Relaxed structures: Co2HfSi2

In Co2HfSi2, one Co atom in 10 was replaced by Mn, Fe or Ir. All runs used one cell of 25 atoms, in which the atoms and the lattice relaxed.

Co2HfSi2 (I4/mmm), relaxed in r2SCAN+rVV10:
{"group": "I4/mmm", "cell": {"a": 3.69, "c": 9.533}, "sites": [["Co", "4d", 0, 0.5, 0.25], ["Hf", "2a", 0, 0, 0], ["Si", "4e", 0, 0, 0.3783]]}

Co2HfSi2 (I4/mmm), relaxed in HSE03:
{"group": "I4/mmm", "cell": {"a": 3.699, "c": 9.498}, "sites": [["Co", "4d", 0, 0.5, 0.25], ["Hf", "2a", 0, 0, 0], ["Si", "4e", 0, 0, 0.3768]]}

Mn substituting for Co in Co2HfSi2 (I4/mmm), 1 in 10, relaxed in r2SCAN:
{"group": "I-4", "cell": {"a": 8.334, "c": 9.474}, "sites": [["Co", "2d", 0, 0.5, 0.75], ["Co", "8g", 0.1008, 0.799, 0.7488], ["Co", "8g", 0.1014, 0.8034, 0.2505], ["Hf", "2a", 0, 0, 0], ["Hf", "8g", 0.0994, 0.3019, 0.4983], ["Mn", "2c", 0, 0.5, 0.25], ["Si", "4e", 0, 0, 0.3776], ["Si", "8g", 0.0987, 0.2994, 0.8774], ["Si", "8g", 0.0998, 0.2991, 0.1241]]}

Mn substituting for Co in Co2HfSi2 (I4/mmm), 1 in 10, relaxed in PBEsol:
{"group": "I-4", "cell": {"a": 8.303, "c": 9.471}, "sites": [["Co", "2d", 0, 0.5, 0.75], ["Co", "8g", 0.1008, 0.7992, 0.7488], ["Co", "8g", 0.1011, 0.8026, 0.2506], ["Hf", "2a", 0, 0, 0], ["Hf", "8g", 0.0994, 0.3016, 0.4988], ["Mn", "2c", 0, 0.5, 0.25], ["Si", "4e", 0, 0, 0.378], ["Si", "8g", 0.0988, 0.2993, 0.8775], ["Si", "8g", 0.1, 0.2988, 0.123]]}

Mn substituting for Co in Co2HfSi2 (I4/mmm), 1 in 10, relaxed in r2SCAN+rVV10:
{"group": "I-4", "cell": {"a": 8.314, "c": 9.455}, "sites": [["Co", "2d", 0, 0.5, 0.75], ["Co", "8g", 0.1008, 0.799, 0.7488], ["Co", "8g", 0.1014, 0.8034, 0.2505], ["Hf", "2a", 0, 0, 0], ["Hf", "8g", 0.0994, 0.3018, 0.4983], ["Mn", "2c", 0, 0.5, 0.25], ["Si", "4e", 0, 0, 0.3777], ["Si", "8g", 0.0987, 0.2994, 0.8776], ["Si", "8g", 0.0999, 0.2991, 0.1239]]}

Mn substituting for Co in Co2HfSi2 (I4/mmm), 1 in 10, relaxed in HSE03:
{"group": "I-4", "cell": {"a": 8.343, "c": 9.402}, "sites": [["Co", "2d", 0, 0.5, 0.75], ["Co", "8g", 0.1009, 0.7988, 0.7486], ["Co", "8g", 0.1016, 0.8043, 0.2506], ["Hf", "2a", 0, 0, 0], ["Hf", "8g", 0.0993, 0.3027, 0.4974], ["Mn", "2c", 0, 0.5, 0.25], ["Si", "4e", 0, 0, 0.376], ["Si", "8g", 0.0985, 0.2992, 0.8761], ["Si", "8g", 0.0995, 0.2999, 0.1264]]}

Mn substituting for Co in Co2HfSi2 (I4/mmm), 1 in 10, relaxed in HSE06:
{"group": "I-4", "cell": {"a": 8.34, "c": 9.392}, "sites": [["Co", "2d", 0, 0.5, 0.75], ["Co", "8g", 0.1009, 0.7987, 0.7485], ["Co", "8g", 0.1016, 0.8044, 0.2507], ["Hf", "2a", 0, 0, 0], ["Hf", "8g", 0.0993, 0.3029, 0.4973], ["Mn", "2c", 0, 0.5, 0.25], ["Si", "4e", 0, 0, 0.3758], ["Si", "8g", 0.0984, 0.2992, 0.8759], ["Si", "8g", 0.0994, 0.2999, 0.1266]]}

Fe substituting for Co in Co2HfSi2 (I4/mmm), 1 in 10, relaxed in r2SCAN:
{"group": "I-4", "cell": {"a": 8.3, "c": 9.504}, "sites": [["Co", "2d", 0, 0.5, 0.75], ["Co", "8g", 0.1004, 0.7995, 0.7496], ["Co", "8g", 0.1006, 0.8018, 0.25], ["Fe", "2c", 0, 0.5, 0.25], ["Hf", "2a", 0, 0, 0], ["Hf", "8g", 0.0996, 0.3009, 0.4989], ["Si", "4e", 0, 0, 0.3779], ["Si", "8g", 0.0994, 0.2997, 0.878], ["Si", "8g", 0.0997, 0.3004, 0.1235]]}

Fe substituting for Co in Co2HfSi2 (I4/mmm), 1 in 10, relaxed in PBEsol:
{"group": "I-4", "cell": {"a": 8.275, "c": 9.493}, "sites": [["Co", "2d", 0, 0.5, 0.75], ["Co", "8g", 0.1004, 0.7995, 0.7496], ["Co", "8g", 0.1006, 0.8016, 0.25], ["Fe", "2c", 0, 0.5, 0.25], ["Hf", "2a", 0, 0, 0], ["Hf", "8g", 0.0997, 0.3008, 0.4991], ["Si", "4e", 0, 0, 0.3783], ["Si", "8g", 0.0994, 0.2998, 0.8784], ["Si", "8g", 0.0998, 0.3003, 0.1229]]}

Fe substituting for Co in Co2HfSi2 (I4/mmm), 1 in 10, relaxed in r2SCAN+rVV10:
{"group": "I-4", "cell": {"a": 8.281, "c": 9.484}, "sites": [["Co", "2d", 0, 0.5, 0.75], ["Co", "8g", 0.1004, 0.7994, 0.7496], ["Co", "8g", 0.1006, 0.8018, 0.25], ["Fe", "2c", 0, 0.5, 0.25], ["Hf", "2a", 0, 0, 0], ["Hf", "8g", 0.0997, 0.3009, 0.499], ["Si", "4e", 0, 0, 0.378], ["Si", "8g", 0.0994, 0.2997, 0.8781], ["Si", "8g", 0.0998, 0.3004, 0.1234]]}

Fe substituting for Co in Co2HfSi2 (I4/mmm), 1 in 10, relaxed in HSE03:
{"group": "I-4", "cell": {"a": 8.305, "c": 9.44}, "sites": [["Co", "2d", 0, 0.5, 0.75], ["Co", "8g", 0.1006, 0.7994, 0.7494], ["Co", "8g", 0.1006, 0.8021, 0.2502], ["Fe", "2c", 0, 0.5, 0.25], ["Hf", "2a", 0, 0, 0], ["Hf", "8g", 0.0995, 0.3015, 0.4987], ["Si", "4e", 0, 0, 0.3764], ["Si", "8g", 0.0993, 0.2995, 0.8764], ["Si", "8g", 0.0996, 0.3007, 0.1253]]}

Fe substituting for Co in Co2HfSi2 (I4/mmm), 1 in 10, relaxed in HSE06:
{"group": "I-4", "cell": {"a": 8.303, "c": 9.429}, "sites": [["Co", "2d", 0, 0.5, 0.75], ["Co", "8g", 0.1005, 0.7993, 0.7493], ["Co", "8g", 0.1007, 0.8022, 0.2502], ["Fe", "2c", 0, 0.5, 0.25], ["Hf", "2a", 0, 0, 0], ["Hf", "8g", 0.0995, 0.3016, 0.4985], ["Si", "4e", 0, 0, 0.3763], ["Si", "8g", 0.0992, 0.2995, 0.8764], ["Si", "8g", 0.0995, 0.3007, 0.1256]]}

Ir substituting for Co in Co2HfSi2 (I4/mmm), 1 in 10, relaxed in r2SCAN:
{"group": "I-4", "cell": {"a": 8.33, "c": 9.592}, "sites": [["Co", "2d", 0, 0.5, 0.75], ["Co", "8g", 0.0983, 0.799, 0.7484], ["Co", "8g", 0.1011, 0.8029, 0.2503], ["Hf", "2a", 0, 0, 0], ["Hf", "8g", 0.099, 0.2996, 0.5011], ["Ir", "2c", 0, 0.5, 0.25], ["Si", "4e", 0, 0, 0.3787], ["Si", "8g", 0.0998, 0.3001, 0.8775], ["Si", "8g", 0.1042, 0.291, 0.1193]]}

Ir substituting for Co in Co2HfSi2 (I4/mmm), 1 in 10, relaxed in PBEsol:
{"group": "I-4", "cell": {"a": 8.307, "c": 9.572}, "sites": [["Co", "2d", 0, 0.5, 0.75], ["Co", "8g", 0.0982, 0.799, 0.7481], ["Co", "8g", 0.1009, 0.8026, 0.2504], ["Hf", "2a", 0, 0, 0], ["Hf", "8g", 0.0988, 0.3002, 0.5007], ["Ir", "2c", 0, 0.5, 0.25], ["Si", "4e", 0, 0, 0.3791], ["Si", "8g", 0.0997, 0.3, 0.8777], ["Si", "8g", 0.1044, 0.2905, 0.119]]}

Ir substituting for Co in Co2HfSi2 (I4/mmm), 1 in 10, relaxed in r2SCAN+rVV10:
{"group": "I-4", "cell": {"a": 8.311, "c": 9.572}, "sites": [["Co", "2d", 0, 0.5, 0.75], ["Co", "8g", 0.0983, 0.799, 0.7483], ["Co", "8g", 0.101, 0.8029, 0.2503], ["Hf", "2a", 0, 0, 0], ["Hf", "8g", 0.099, 0.2997, 0.501], ["Ir", "2c", 0, 0.5, 0.25], ["Si", "4e", 0, 0, 0.3788], ["Si", "8g", 0.0998, 0.3001, 0.8776], ["Si", "8g", 0.1042, 0.2908, 0.1192]]}

Ir substituting for Co in Co2HfSi2 (I4/mmm), 1 in 10, relaxed in HSE03:
{"group": "I-4", "cell": {"a": 8.329, "c": 9.546}, "sites": [["Co", "2d", 0, 0.5, 0.75], ["Co", "8g", 0.0983, 0.7992, 0.7484], ["Co", "8g", 0.101, 0.8029, 0.2505], ["Hf", "2a", 0, 0, 0], ["Hf", "8g", 0.0988, 0.2998, 0.501], ["Ir", "2c", 0, 0.5, 0.25], ["Si", "4e", 0, 0, 0.3774], ["Si", "8g", 0.0998, 0.3, 0.8759], ["Si", "8g", 0.1041, 0.2908, 0.1203]]}

Ir substituting for Co in Co2HfSi2 (I4/mmm), 1 in 10, relaxed in HSE06:
{"group": "I-4", "cell": {"a": 8.325, "c": 9.538}, "sites": [["Co", "2d", 0, 0.5, 0.75], ["Co", "8g", 0.0984, 0.7992, 0.7484], ["Co", "8g", 0.101, 0.8029, 0.2505], ["Hf", "2a", 0, 0, 0], ["Hf", "8g", 0.0988, 0.2998, 0.501], ["Ir", "2c", 0, 0.5, 0.25], ["Si", "4e", 0, 0, 0.3773], ["Si", "8g", 0.0998, 0.3, 0.8758], ["Si", "8g", 0.104, 0.2908, 0.1204]]}
